Crystal record: ZrPdAg (P4/nmm)

The starting structure is a calculated one from the Alexandria database (agm003610813).

r2SCAN: meta-GGA DFT (our DFT code), gave the structure
HSE06: hybrid DFT (our DFT code), relaxed for itself

Computing times, on virtual CPUs of a shared AMD EPYC server
Method | k-points | One run
r2SCAN (our DFT code) | 10×10×4 | 49 s on 1 CPU
r2SCAN+SOC (our DFT code) | 10×10×4 | 57 s on 2 CPUs
TM (VASP) | 10×10×4 | not given
SCAN+rVV10 (VASP) | 10×10×4 | not given
HSE06 (our DFT code) | 8×8×3 | 73 s on 2 CPUs
One run is the wall time to compute the 6-atom cell from scratch, at fixed geometry with those k-points, plus any analysis of its bands, orbitals and charges, which differs between methods.

The plasma energy is the unscreened one, from the bands' slopes on the Fermi surface, which was sampled on a fine grid of its own, and not on the k-mesh. It is not the plasmon's energy, which is shifted by transitions between bands. Among metals that have been measured, Drude fits to optical data mostly come within 10% of such values for simple and noble metals. They are up to about 40% lower for transition metals and their compounds, and lower still for strongly correlated ones. The mean over directions is a root mean square. The resistivity is only the part that phonons cause in a perfect, ordered crystal, by the Boltzmann equation with harmonic phonons and no thermal expansion. In tests, half of 74 compounds measured 1.1 to 2 times r2SCAN's value, or 1.2 to 2.1 times PBEsol's, in part from their defects. A quarter measured more, carbides often several times as much, and a few about a third less than was computed. The mean over directions is the inverse of the mean conductivity, and is near a polycrystal's value. HSE06 tends to make a metal's bands too wide and its moments too large, so a GGA is often nearer to measurement.

The crystal is tetragonal (P4/nmm). Its primitive cell in extended XYZ format, in Å:
6
Lattice="3.403 0 0 0 3.403 0 0 0 9.4508" pbc="T T T"
Zr 1.702 0 1.007
Zr 0 1.702 8.444
Pd 1.702 0 7.051
Pd 0 1.702 2.4
Ag 1.702 0 4.015
Ag 0 1.702 5.435

At 0 K, r2SCAN finds no imaginary vibration in a supercell of 192 atoms.

Property | Method and value
Formation energy (eV/atom) | r2SCAN gives −0.397, HSE06 gives −0.465
Volume per atom (Å³) | r2SCAN gives 18.24, HSE06 gives 18.35
Resistivity from phonons at 300 K (mean over directions), in μΩ cm | r2SCAN gives 22.6
Drude plasma energy (mean over directions), in eV | r2SCAN gives 3.77

It has no band gap in r2SCAN. It has none in HSE06 either.